Relaxed structures: NaSr2AcTe4

In NaSr2AcTe4, a fraction x of the Te atoms was replaced by Se. Every composition used one cell of 8 atoms with 4 of these sites, and the atoms and the lattice relaxed.

NaSr2AcTe4 (P2/m), relaxed in PBEsol (our DFT code):
{"group": "P2/m", "cell": {"a": 8.011, "b": 4.691, "c": 8.07, "beta": 109.04}, "sites": [["Ac", "1e", 0.5, 0.5, 0], ["Na", "1a", 0, 0, 0], ["Sr", "1f", 0, 0.5, 0.5], ["Sr", "1g", 0.5, 0, 0.5], ["Te", "2m", 0.2488, 0, 0.7526], ["Te", "2n", 0.2515, 0.5, 0.2497]]}

NaSr2AcTe4 (P2/m), relaxed in r2SCAN (our DFT code):
{"group": "P2/m", "cell": {"a": 8.126, "b": 4.759, "c": 8.178, "beta": 108.93}, "sites": [["Ac", "1e", 0.5, 0.5, 0], ["Na", "1a", 0, 0, 0], ["Sr", "1f", 0, 0.5, 0.5], ["Sr", "1g", 0.5, 0, 0.5], ["Te", "2m", 0.249, 0, 0.7531], ["Te", "2n", 0.2521, 0.5, 0.2499]]}

NaSr2AcTe4 (P2/m), relaxed in LDA (VASP):
{"group": "P2/m", "cell": {"a": 7.925, "b": 4.648, "c": 8.001, "beta": 109.14}, "sites": [["Ac", "1e", 0.5, 0.5, 0], ["Na", "1a", 0, 0, 0], ["Sr", "1f", 0, 0.5, 0.5], ["Sr", "1g", 0.5, 0, 0.5], ["Te", "2m", 0.2472, 0, 0.7517], ["Te", "2n", 0.2498, 0.5, 0.2492]]}

NaSr2AcTe4 (P2/m), relaxed in MS-B86bl (VASP):
{"group": "P2/m", "cell": {"a": 8.194, "b": 4.797, "c": 8.215, "beta": 108.89}, "sites": [["Ac", "1e", 0.5, 0.5, 0], ["Na", "1a", 0, 0, 0], ["Sr", "1f", 0, 0.5, 0.5], ["Sr", "1g", 0.5, 0, 0.5], ["Te", "2m", 0.2521, 0, 0.7561], ["Te", "2n", 0.2543, 0.5, 0.2487]]}

NaSr2AcTe3Se (Pm), relaxed in PBEsol (our DFT code):
{"group": "Pm", "cell": {"a": 7.93, "b": 4.585, "c": 7.984, "beta": 109.94}, "sites": [["Ac", "1b", 0.4873, 0.5, 0.9898], ["Na", "1a", 0.0018, 0, 0.9959], ["Se", "1a", 0.2605, 0, 0.7504], ["Sr", "1a", 0.4956, 0, 0.5026], ["Sr", "1b", 0.009, 0.5, 0.5117], ["Te", "1a", 0.749, 0, 0.2493], ["Te", "1b", 0.2439, 0.5, 0.2454], ["Te", "1b", 0.7528, 0.5, 0.7549]]}

NaSr2AcTe3Se (Pm), relaxed in r2SCAN (our DFT code):
{"group": "Pm", "cell": {"a": 8.042, "b": 4.647, "c": 8.09, "beta": 109.89}, "sites": [["Ac", "1b", 0.4877, 0.5, 0.9897], ["Na", "1a", 0.0008, 0, 0.997], ["Se", "1a", 0.2607, 0, 0.7504], ["Sr", "1a", 0.4958, 0, 0.5026], ["Sr", "1b", 0.0091, 0.5, 0.5112], ["Te", "1a", 0.7486, 0, 0.249], ["Te", "1b", 0.2446, 0.5, 0.2452], ["Te", "1b", 0.7528, 0.5, 0.7547]]}

NaSr2AcTe3Se (Pm), relaxed in LDA (VASP):
{"group": "Pm", "cell": {"a": 7.847, "b": 4.542, "c": 7.919, "beta": 110.07}, "sites": [["Ac", "1b", 0.4869, 0.5, 0.9896], ["Na", "1a", 0.0018, 0, 0.9959], ["Se", "1a", 0.2591, 0, 0.7489], ["Sr", "1a", 0.4956, 0, 0.5026], ["Sr", "1b", 0.0094, 0.5, 0.5121], ["Te", "1a", 0.7505, 0, 0.2503], ["Te", "1b", 0.2422, 0.5, 0.2448], ["Te", "1b", 0.7546, 0.5, 0.7558]]}

NaSr2AcTe2Se2 (P2/m), relaxed in PBEsol (our DFT code):
{"group": "P2/m", "cell": {"a": 7.854, "b": 4.499, "c": 7.901, "beta": 110.95}, "sites": [["Ac", "1e", 0.5, 0.5, 0], ["Na", "1a", 0, 0, 0], ["Se", "2m", 0.263, 0, 0.7484], ["Sr", "1f", 0, 0.5, 0.5], ["Sr", "1g", 0.5, 0, 0.5], ["Te", "2n", 0.2405, 0.5, 0.2417]]}

NaSr2AcTe2Se2 (P2/m), relaxed in LDA (VASP):
{"group": "P2/m", "cell": {"a": 7.772, "b": 4.457, "c": 7.838, "beta": 111.1}, "sites": [["Ac", "1e", 0.5, 0.5, 0], ["Na", "1a", 0, 0, 0], ["Se", "2m", 0.2616, 0, 0.7469], ["Sr", "1f", 0, 0.5, 0.5], ["Sr", "1g", 0.5, 0, 0.5], ["Te", "2n", 0.2388, 0.5, 0.2408]]}

NaSr2AcTe2Se2 (P2/m), relaxed in MS-B86bl (VASP):
{"group": "P2/m", "cell": {"a": 8.033, "b": 4.591, "c": 8.038, "beta": 110.85}, "sites": [["Ac", "1e", 0.5, 0.5, 0], ["Na", "1a", 0, 0, 0], ["Se", "2m", 0.2662, 0, 0.7519], ["Sr", "1f", 0, 0.5, 0.5], ["Sr", "1g", 0.5, 0, 0.5], ["Te", "2n", 0.2428, 0.5, 0.2408]]}

NaSr2AcTeSe3 (Pm), relaxed in PBEsol (our DFT code):
{"group": "Pm", "cell": {"a": 7.664, "b": 4.455, "c": 7.739, "beta": 110.09}, "sites": [["Ac", "1b", 0.4883, 0.5, 0.0012], ["Na", "1a", 0.0105, 0, 0.0142], ["Se", "1a", 0.2527, 0, 0.7463], ["Se", "1a", 0.7388, 0, 0.2462], ["Se", "1b", 0.2541, 0.5, 0.2513], ["Sr", "1a", 0.4928, 0, 0.4935], ["Sr", "1b", 0.0019, 0.5, 0.4878], ["Te", "1b", 0.7609, 0.5, 0.7594]]}

NaSr2AcTeSe3 (Pm), relaxed in r2SCAN (our DFT code):
{"group": "Pm", "cell": {"a": 7.762, "b": 4.509, "c": 7.831, "beta": 110.03}, "sites": [["Ac", "1b", 0.4889, 0.5, 0.0017], ["Na", "1a", 0.0094, 0, 0.0131], ["Se", "1a", 0.2533, 0, 0.747], ["Se", "1a", 0.7393, 0, 0.2465], ["Se", "1b", 0.2537, 0.5, 0.2508], ["Sr", "1a", 0.4927, 0, 0.4934], ["Sr", "1b", 0.0024, 0.5, 0.4884], ["Te", "1b", 0.7603, 0.5, 0.7591]]}

NaSr2AcTeSe3 (Pm), relaxed in LDA (VASP):
{"group": "Pm", "cell": {"a": 7.581, "b": 4.414, "c": 7.678, "beta": 110.24}, "sites": [["Ac", "1b", 0.4877, 0.5, 0.0006], ["Na", "1a", 0.0107, 0, 0.0158], ["Se", "1a", 0.2511, 0, 0.7445], ["Se", "1a", 0.7399, 0, 0.247], ["Se", "1b", 0.2526, 0.5, 0.2507], ["Sr", "1a", 0.493, 0, 0.4935], ["Sr", "1b", 0.0017, 0.5, 0.4873], ["Te", "1b", 0.7632, 0.5, 0.7606]]}

NaSr2AcSe4 (P2/m), relaxed in PBEsol (our DFT code):
{"group": "P2/m", "cell": {"a": 7.496, "b": 4.415, "c": 7.583, "beta": 108.94}, "sites": [["Ac", "1e", 0.5, 0.5, 0], ["Na", "1a", 0, 0, 0], ["Se", "2m", 0.2506, 0, 0.7527], ["Se", "2n", 0.2549, 0.5, 0.252], ["Sr", "1f", 0, 0.5, 0.5], ["Sr", "1g", 0.5, 0, 0.5]]}

NaSr2AcSe4 (P2/m), relaxed in r2SCAN (our DFT code):
{"group": "P2/m", "cell": {"a": 7.585, "b": 4.467, "c": 7.666, "beta": 108.84}, "sites": [["Ac", "1e", 0.5, 0.5, 0], ["Na", "1a", 0, 0, 0], ["Se", "2m", 0.2504, 0, 0.7531], ["Se", "2n", 0.2549, 0.5, 0.2519], ["Sr", "1f", 0, 0.5, 0.5], ["Sr", "1g", 0.5, 0, 0.5]]}

NaSr2AcSe4 (P2/m), relaxed in LDA (VASP):
{"group": "P2/m", "cell": {"a": 7.415, "b": 4.374, "c": 7.522, "beta": 109.05}, "sites": [["Ac", "1e", 0.5, 0.5, 0], ["Na", "1a", 0, 0, 0], ["Se", "2m", 0.249, 0, 0.7518], ["Se", "2n", 0.2531, 0.5, 0.2514], ["Sr", "1f", 0, 0.5, 0.5], ["Sr", "1g", 0.5, 0, 0.5]]}

NaSr2AcSe4 (P2/m), relaxed in MS-B86bl (VASP):
{"group": "P2/m", "cell": {"a": 7.656, "b": 4.498, "c": 7.706, "beta": 108.75}, "sites": [["Ac", "1e", 0.5, 0.5, 0], ["Na", "1a", 0, 0, 0], ["Se", "2m", 0.2533, 0, 0.7559], ["Se", "2n", 0.257, 0.5, 0.2507], ["Sr", "1f", 0, 0.5, 0.5], ["Sr", "1g", 0.5, 0, 0.5]]}
